Relaxed structures: NiSb2

Films of NiSb2 with (010) faces were cut to different thicknesses. Each has the bulk's composition, and bare surfaces. The in-plane lattice was held at the bulk's, and all atoms relaxed.

The (010) surface of NiSb2 (Pnnm), 6.4 Å film, relaxed in PBE (VASP):
6
Lattice="3.8896 0 0 0 5.2335 0 0 0 17.9901" pbc="T T F"
Sb 0 3.96 6.6
Ni 1.945 2.71 7.573
Sb 0 1.179 8.118
Sb 1.945 3.796 9.872
Ni 0 0.094 10.417
Sb 1.945 1.344 11.39

The (010) surface of NiSb2 (Pnnm), 9.6 Å film, relaxed in PBE (VASP):
9
Lattice="3.8896 0 0 0 5.2335 0 0 0 21.1777" pbc="T T F"
Sb 0 3.675 6.53
Ni 1.945 2.481 7.621
Sb 0 0.898 8.149
Sb 1.945 3.79 9.725
Ni 0 0 10.589
Sb 1.945 1.443 11.453
Sb 0 4.336 13.028
Ni 1.945 2.752 13.557
Sb 0 1.558 14.647

The (010) surface of NiSb2 (Pnnm), 12.8 Å film, relaxed in PBE (VASP):
12
Lattice="3.8896 0 0 0 5.2335 0 0 0 24.3652" pbc="T T F"
Sb 0 3.824 6.483
Ni 1.945 2.613 7.57
Sb 0 1.04 8.135
Sb 1.945 3.911 9.693
Ni 0 0.113 10.608
Sb 1.945 1.583 11.485
Sb 0 4.2 12.88
Ni 1.945 2.729 13.758
Sb 0 1.294 14.672
Sb 1.945 3.657 16.231
Ni 0 5.23 16.795
Sb 1.945 1.207 17.882

The (010) surface of NiSb2 (Pnnm), 15.9 Å film, relaxed in PBE (VASP):
15
Lattice="3.8896 0 0 0 5.2335 0 0 0 27.5527" pbc="T T F"
Sb 0 3.681 6.512
Ni 1.945 2.473 7.581
Sb 0 0.904 8.147
Sb 1.945 3.773 9.702
Ni 0 5.211 10.618
Sb 1.945 1.451 11.494
Sb 0 4.077 12.887
Ni 1.945 2.617 13.776
Sb 0 1.157 14.666
Sb 1.945 3.783 16.059
Ni 0 0.023 16.934
Sb 1.945 1.46 17.851
Sb 0 4.33 19.406
Ni 1.945 2.761 19.971
Sb 0 1.552 21.041
